Relaxed structures: Si3N4

The crystal structure of Si3N4 was changed from P31c to P63/m, I-43d, P63 or Fd-3m. The composition was held, and the atoms and the lattice relaxed within each structure's symmetry.

Si3N4 (P31c), relaxed in PBEsol (GPAW):
{"group": "P31c", "cell": {"a": 7.795, "c": 5.65}, "sites": [["N", "2a", 0, 0, 0.0103], ["N", "2b", "1/3", "2/3", 0.8608], ["N", "6c", 0.0037, 0.6847, 0.7647], ["N", "6c", 0.0452, 0.3894, 0.5312], ["Si", "6c", 0.0825, 0.5117, 0.8039], ["Si", "6c", 0.0859, 0.8325, 0.5111]]}

Si3N4 (I-43d), relaxed in PBEsol (GPAW):
{"group": "I-43d", "cell": {"a": 6.473}, "sites": [["N", "16c", 0.0307, 0.4693, 0.5307], ["Si", "12a", 0, 0.25, 0.375]]}

Si3N4 (Fd-3m), relaxed in PBEsol (GPAW):
{"group": "Fd-3m", "origin": 2, "cell": {"a": 7.766}, "sites": [["N", "32e", 0.0075, 0.0075, 0.2425], ["Si", "8b", 0.125, 0.125, 0.625], ["Si", "16c", 0, 0, 0]]}
